Relaxed structures: Li2TaNbO6

Films of Li2TaNbO6 with (010) faces were cut to different thicknesses. Each has the bulk's composition, and bare surfaces. Indices refer to the conventional cell of the ordered crystal (Amm2). The in-plane lattice was held at the bulk's, and all atoms relaxed.

The (010) surface of Li2TaNbO6 (Amm2), 6.6 Å film, relaxed in PBE (VASP):
20
Lattice="7.6329 0 0 0 5.6739 0 0 0 18.841" pbc="T T F"
O 3.785 1.405 6.355
O 3.785 4.269 6.355
Nb 3.167 2.837 7.492
Ta 4.462 0 7.564
O 6.308 0 7.589
O 1.343 2.837 7.572
Li 7.629 1.417 8.114
Li 7.629 4.257 8.114
O 3.845 1.424 8.834
O 3.845 4.25 8.834
O 0.028 1.424 10.007
O 0.028 4.25 10.007
Li 3.813 1.417 10.727
Li 3.813 4.257 10.727
Ta 0.645 0 11.277
O 2.491 0 11.252
O 5.159 2.837 11.269
Nb 6.983 2.837 11.349
O 7.602 1.405 12.486
O 7.602 4.269 12.486

The (010) surface of Li2TaNbO6 (Amm2), 10.0 Å film, relaxed in PBE (VASP):
30
Lattice="7.6329 0 0 0 5.6739 0 0 0 22.1586" pbc="T T F"
O 3.77 1.404 6.463
O 3.77 4.27 6.463
O 6.292 0 7.583
O 1.334 2.837 7.576
Nb 3.169 2.837 7.609
Ta 4.441 0 7.682
Li 7.622 1.413 7.914
Li 7.622 4.261 7.914
O 3.843 1.428 8.95
O 3.843 4.246 8.95
O 0.019 1.417 9.825
O 0.019 4.257 9.825
Ta 0.628 0 11.079
O 2.426 0 11.079
Li 3.821 1.418 11.079
O 5.268 2.837 11.079
Nb 7.039 2.837 11.079
Li 3.821 4.255 11.079
O 0.019 1.417 12.334
O 0.019 4.257 12.334
O 3.843 1.428 13.209
O 3.843 4.246 13.209
Li 7.622 1.413 14.245
Li 7.622 4.261 14.245
Ta 4.441 0 14.476
O 6.292 0 14.575
O 1.334 2.837 14.583
Nb 3.169 2.837 14.55
O 3.77 1.404 15.695
O 3.77 4.27 15.695

The (010) surface of Li2TaNbO6 (Amm2), 13.3 Å film, relaxed in PBE (VASP):
40
Lattice="7.6329 0 0 0 5.6739 0 0 0 25.4763" pbc="T T F"
O 3.769 1.404 6.399
O 3.769 4.27 6.399
Nb 3.165 2.837 7.542
Ta 4.446 0 7.614
O 6.295 0 7.559
O 1.333 2.837 7.557
Li 7.62 1.414 7.967
Li 7.62 4.26 7.967
O 3.844 1.427 8.882
O 3.844 4.247 8.882
O 0.008 1.419 9.871
O 0.008 4.255 9.871
Li 3.816 1.415 10.885
Li 3.816 4.259 10.885
Ta 0.614 0 11.132
O 2.418 0 11.052
O 5.253 2.837 11.075
Nb 7.033 2.837 11.151
O 0.011 1.417 12.387
O 0.011 4.257 12.387
O 3.828 1.417 13.089
O 3.828 4.257 13.089
Ta 4.431 0 14.344
Nb 3.217 2.837 14.326
O 6.235 0 14.424
O 1.437 2.837 14.401
Li -0.001 1.415 14.592
Li -0.001 4.259 14.592
O 3.825 1.419 15.606
O 3.825 4.255 15.606
O 0.028 1.427 16.594
O 0.028 4.247 16.594
Li 3.803 1.414 17.509
Li 3.803 4.26 17.509
Ta 0.629 0 17.863
O 2.479 0 17.918
O 5.15 2.837 17.919
Nb 6.981 2.837 17.935
O 7.586 1.404 19.077
O 7.586 4.27 19.077
